Relaxed structures: ScCu2

In ScCu2, one Cu atom in 18 was replaced by Li, Ag or Pt. All runs used one cell of 27 atoms, in which the atoms and the lattice relaxed.

Li substituting for Cu in ScCu2 (I4/mmm), 1 in 18, relaxed in PBE (VASP):
{"group": "I4mm", "cell": {"a": 9.934, "c": 8.442}, "sites": [["Cu", "2a", 0, 0, 0.6689], ["Cu", "8c", 0.1671, 0.1671, 0.1727], ["Cu", "8c", 0.1676, 0.1676, 0.8266], ["Cu", "8d", 0, 0.3301, 0.3275], ["Cu", "8d", 0, 0.3341, 0.6757], ["Li", "2a", 0, 0, 0.3124], ["Sc", "2a", 0, 0, 0.9907], ["Sc", "8c", 0.1678, 0.1678, 0.5029], ["Sc", "8d", 0, 0.3333, 0.0015]]}

Ag substituting for Cu in ScCu2 (I4/mmm), 1 in 18, relaxed in PBE (VASP):
{"group": "I4mm", "cell": {"a": 9.982, "c": 8.427}, "sites": [["Ag", "2a", 0, 0, 0.3251], ["Cu", "2a", 0, 0, 0.6736], ["Cu", "8c", 0.1665, 0.1665, 0.8274], ["Cu", "8c", 0.1703, 0.1703, 0.1712], ["Cu", "8d", 0, 0.3331, 0.3271], ["Cu", "8d", 0, 0.3338, 0.6736], ["Sc", "2a", 0, 0, 0.9949], ["Sc", "8c", 0.1687, 0.1687, 0.5025], ["Sc", "8d", 0, 0.3337, 0.9999]]}

Pt substituting for Cu in ScCu2 (I4/mmm), 1 in 18, relaxed in PBE (VASP):
{"group": "I4mm", "cell": {"a": 9.965, "c": 8.405}, "sites": [["Cu", "2a", 0, 0, 0.6812], ["Cu", "8c", 0.1661, 0.1661, 0.8275], ["Cu", "8c", 0.1708, 0.1708, 0.171], ["Cu", "8d", 0, 0.3338, 0.3253], ["Cu", "8d", 0, 0.334, 0.6728], ["Pt", "2a", 0, 0, 0.336], ["Sc", "2a", 0, 0, 0.005], ["Sc", "8c", 0.1659, 0.1659, 0.4993], ["Sc", "8d", 0, 0.3337, 0.9986]]}
